Relaxed structures: SrZrBi2

In SrZrBi2, every Bi atom was replaced by As or Sb. Each began in the structure of SrZrBi2, and the atoms and the lattice relaxed within its symmetry.

SrZrSb2 (R-3m), held on the lattice of SrZrBi2, relaxed in PBEsol (GPAW) (doubtful):
{"group": "R-3m", "cell": {"a": 4.302, "c": 23.149}, "sites": [["Sb", "6c", 0, 0, 0.2371], ["Sr", "3a", 0, 0, 0], ["Zr", "3b", 0, 0, 0.5]]}
